Relaxed structures: MoSSe

In a sheet of MoSSe, every Mo atom was replaced by Zr, W or Re. Each began in the structure of MoSSe, and the atoms and the in-plane lattice relaxed within its symmetry.

A sheet of ZrSSe, relaxed in PBE (VASP):
3
Lattice="3.6398 0 0 -1.8199 3.1522 0 0 0 16.325" pbc="T T F"
S 1.82 1.051 6.547
Zr 0 0 8.048
Se 1.82 1.051 9.803

A sheet of ReSSe, unstable to distortion according to a learned potential, relaxed in PBEsol (GPAW):
3
Lattice="3.0773 0 0 -1.5387 2.6651 0 0 0 16.2076" pbc="T T F"
S 1.539 0.888 6.422
Re 0 0 7.959
Se 1.539 0.888 9.843

A sheet of ReSSe, unstable to distortion according to a learned potential, relaxed in r2SCAN (GPAW):
3
Lattice="3.1886 0 0 -1.5943 2.7614 0 0 0 16.2076" pbc="T T F"
S 1.594 0.92 6.494
Re 0 0 7.966
Se 1.594 0.92 9.764

A sheet of ZrSSe, held on the lattice of MoSSe, relaxed in PBE (VASP):
3
Lattice="3.2507 0 0 -1.6253 2.8152 0 0 0 16.2419" pbc="T T F"
S 1.625 0.938 6.361
Zr 0 0 7.988
Se 1.625 0.938 9.925

A sheet of ZrSSe, held on the lattice of MoSSe, relaxed in r2SCAN (GPAW):
3
Lattice="3.2507 0 0 -1.6253 2.8152 0 0 0 16.2419" pbc="T T F"
S 1.625 0.938 6.396
Zr 0 0 8.014
Se 1.625 0.938 9.865
